Relaxed structures: CuInS2

In CuInS2, every In atom was replaced by Al, Sc or Ga. Each began in the structure of CuInS2, and the atoms and the lattice relaxed within its symmetry.

CuGaS2 (I-42d), held on the lattice of CuInS2, relaxed in PBE (VASP):
{"group": "I-42d", "cell": {"a": 5.578, "c": 11.238}, "sites": [["Cu", "4a", 0, 0, 0], ["Ga", "4b", 0, 0, 0.5], ["S", "8d", 0.2474, 0.25, 0.625]]}
